Hexagonal V4C3Si from first principles

V4C3Si was built from Nb4C3Si (P63/mmc) by replacing Nb by V.

How was it computed?
The DFT code relaxed the cell in PBEsol, with the DFT code's soft PAW datasets, plane waves to 420 eV, Gaussian smearing of 0.1 eV. A copy was also relaxed with the machine-learned potential PET-MAD-S 1.6.

Computing times, on virtual CPUs of a shared Intel Xeon (Granite Rapids) server
Method | k-points | One run
PBEsol | 11×11×1 | 31 s on 1 CPU
r2SCAN | 11×11×1 | 29 s on 1 CPU
PET-MAD-S 1.6 | n/a | under 1 s on 1 CPU
One run is the wall time to compute the 16-atom cell from scratch, at fixed geometry with those k-points, plus any analysis of its bands, orbitals and charges, which differs between methods.

The density of states is a broadened average over interpolated bands, and can be 20% or more from the value at the Fermi level itself. The formation energy's elemental references include diamond-cubic C.

Where are the atoms?
The crystal is hexagonal (P63/mmc). Its primitive cell in extended XYZ format, in Å:
16
Lattice="2.9048 0 0 -1.4524 2.5157 0 0 0 21.6728" pbc="T T T"
C 0 0 0
C 0 0 10.836
C 0 1.677 19.263
C 1.452 0.839 2.41
C 1.452 0.839 8.426
C 0 1.677 13.246
Si 1.452 0.839 16.255
Si 0 1.677 5.418
V 1.452 0.839 20.455
V 0 1.677 1.218
V 0 1.677 9.618
V 1.452 0.839 12.055
V 0 0 18.195
V 0 0 3.478
V 0 0 7.358
V 0 0 14.314

What does the calculation predict?
Formation energy (eV/atom): PBEsol gives −0.597, PET-MAD-S 1.6 gives −0.614
Volume per atom (Å³): PBEsol gives 9.90, PET-MAD-S 1.6 gives 10.10
Bulk modulus (GPa): PBEsol gives 258, PET-MAD-S 1.6 gives 216
Density of states within 0.4 eV of E_F (states/eV per atom): PBEsol gives 0.58
Shear modulus (GPa): PBEsol gives 161, PET-MAD-S 1.6 gives 149
Debye temperature from elasticity (K): PBEsol gives 824, PET-MAD-S 1.6 gives 794
Highest phonon at Γ (cm⁻¹): PBEsol gives 725, PET-MAD-S 1.6 gives 705

It has no band gap in PBEsol, and the states at the Fermi level are mainly V d.

What is known of its stability?
At 0 K, PBEsol finds no imaginary vibration at the zone centre.